Orthorhombic Fe9ZnCd2 from first principles

This crystal was built from Co3Zn (P4/mmm) by replacing Co by Fe, then replacing 66.7% of the Zn by Cd in an ordered pattern.

How was it computed?
The geometry is from PBEsol (our DFT code, 420 eV cutoff) under symmetry constraints. Single-point runs followed with the hybrid HSE06 (our DFT code), r2SCAN (GPAW) and TM (VASP).

Computing times, on virtual CPUs of a shared AMD EPYC server
Method | k-points | One run
PBEsol (our DFT code) | 9×9×4 | 2.1 min on 2 CPUs
r2SCAN (GPAW) | 9×9×4 | not given
TM (VASP) | 9×9×4 | not given
HSE06 (our DFT code) | 9×9×4 | 2.1 min on 16 CPUs
PBEsol+DMFT (w2dynamics) | 10×10×6 | not given
One run is the wall time to compute the 12-atom cell from scratch, at fixed geometry with those k-points, plus any analysis of its bands, orbitals and charges, which differs between methods. DMFT's k-points and times are for primitive cells, which can have fewer atoms, and one run covers its bands and all the iterations of its loop.

HSE06 tends to make a metal's bands too wide and its moments too large, so a GGA is often nearer to measurement. TM is Tao and Mo's meta-GGA, which comes from an expansion of the density matrix. The density of states is a broadened average over interpolated bands, and can be 20% or more from the value at the Fermi level itself. Bulk Fe9ZnCd2 was computed with parallel spins. At its relaxed geometry under PBEsol, the lower of two antiparallel starts ends about 25 meV per magnetic atom higher, and no other order was tried. A review of the runs doubts the spin moment per atom and density of states from TM (VASP), as the run may have ended in a false, metastable or unconverged electronic or spin state.

Where are the atoms?
The crystal is orthorhombic (Cmmm). Its primitive cell in fractional coordinates:
a, b, c = 3.603, 5.705, 7.382 Å; α, β, γ = 90°, 90°, 108.4°
Fe 0.995 0.99 0
Fe 0.3383 0.6767 0
Fe 0.6667 0.3333 0
Fe 0.503 0.0059 0.2196
Fe 0.8304 0.6608 0.2196
Fe 0.1667 0.3333 0.2171
Fe 0.503 0.0059 0.7804
Fe 0.8304 0.6608 0.7804
Fe 0.1667 0.3333 0.7829
Cd 0.0058 0.0116 0.5
Cd 0.3275 0.655 0.5
Zn 0.6667 0.3333 0.5

What does the calculation predict?
Method | Spin moment per atom (μB) | Density of states within 0.4 eV of E_F (states/eV per atom)
PBEsol | n/a | n/a
HSE06 | 2.17 | 0.41
r2SCAN | 1.99 | 0.91
TM | 1.73 | 1.34

Dynamical mean-field theory (PBEsol+DMFT in w2dynamics; U = 6.6 eV and J = 0.82 eV on Fe d) describes the paramagnet at 600 K. Such results depend on U and J. The paramagnet is a metal whose quasiparticles are damped, so its mass enhancement is rough. It has a mass enhancement of 3.0 and unscreened d moments of up to 1.4 μB.

What is known of its stability?
In PBEsol it is unstable against its elements.